Eu4ZrZn15 (R-3m)

The starting structure is that of Tb4ZrAl15 (R-3m), with Tb replaced by Eu, and Al replaced by Zn.

VASP relaxed the atoms and the lattice in PBE+U, with PBE PAW potentials (Zn, Zr_sv, Eu), a 520 eV cutoff, Gaussian smearing of 0.1 eV, U = 6 eV on Eu f and 5×5×5 k-points along the computed cell's own vectors. The spins are collinear and spin–orbit coupling is left out, so no moment has an orbital part. An atom's moment is the part within a sphere round it, so the atoms' moments needn't add up to the cell's. In a test, a search of spin orders like the one below ended with antiparallel spins for three in four known antiferromagnets, and with parallel ones for seven in eight ferromagnets.

Computing times, on virtual CPUs of a shared Intel Xeon server
Method | k-points | Work | Runs | Total CPU time
PBE+U (VASP) | 5×5×5 | 1 cell of 20 atoms, relaxed | 7 | 87 h
A total includes any relaxation, mostly from another method's geometry, and further runs for band edges, spin states, other properties or references, whose cells and meshes can differ.

A machine-learned potential finds that the relaxed structure, once disturbed, distorts and gains about 61 meV per atom or more. The PBE+U formation energy is against the pure elements, each relaxed by the same method, and has no fitted corrections. In a test on known compounds, such values lay typically 0.05 eV per atom from measured enthalpies, and over 0.18 in one case of ten. It doesn't show whether the crystal is stable against other compounds.

The crystal is trigonal (R-3m). Its 20-atom cell in JSON:
{"lattice_angstrom": [[6.146, 0.0, 0.0], [-3.073, -5.3226, 0.0], [0.0, 3.5484, -12.977]], "species": ["Zn", "Zn", "Zn", "Zn", "Zn", "Zn", "Zn", "Zn", "Zn", "Zn", "Zn", "Zn", "Zn", "Zn", "Zn", "Zr", "Eu", "Eu", "Eu", "Eu"], "fractional": [[0.5, 0.5, 0.0], [0.5, 0.0, 0.0], [0.0, 0.5, 0.0], [0.8803, 0.2283, 0.5763], [0.348, 0.2283, 0.5763], [0.348, 0.696, 0.5763], [0.1197, 0.7717, 0.4237], [0.652, 0.7717, 0.4237], [0.652, 0.304, 0.4237], [0.5762, 0.7078, 0.8394], [0.1316, 0.7078, 0.8394], [0.1316, 0.2632, 0.8394], [0.4238, 0.2922, 0.1606], [0.8684, 0.2922, 0.1606], [0.8684, 0.7368, 0.1606], [0.0, 0.0, 0.0], [0.8808, 0.7616, 0.6424], [0.1192, 0.2384, 0.3576], [0.5943, 0.1887, 0.783], [0.4057, 0.8113, 0.217]]}

Spin moments in μB, in the same order of atoms:
PBE+U: 0.01 0.01 0.01 0.02 0.02 0.02 0.02 0.02 0.02 0.02 0.02 0.02 0.02 0.02 0.02 0.00 6.76 6.76 6.76 6.76

Net spin moment of the 20-atom cell: PBE+U gives 29.59 μB
Formation energy: PBE+U gives −0.100 eV/atom
Volume: PBE+U gives 21.23 Å³ per atom

In PBE+U the state given has parallel spins, and no gap or one of under 0.1 eV. Its spins started with sizes of 7 μB on Eu. The crystal was first relaxed from a start with parallel spins, and two other patterns of signs were then tried at that geometry. The first state is the one given. The nearest other had antiparallel spins that cancel, and lay 10 meV per atom of Eu above it. An order that wasn't tried may lie lower. The relaxation kept the symmetry of the atoms and their starting spins. Any distortions of under 0.02 Å were then averaged out.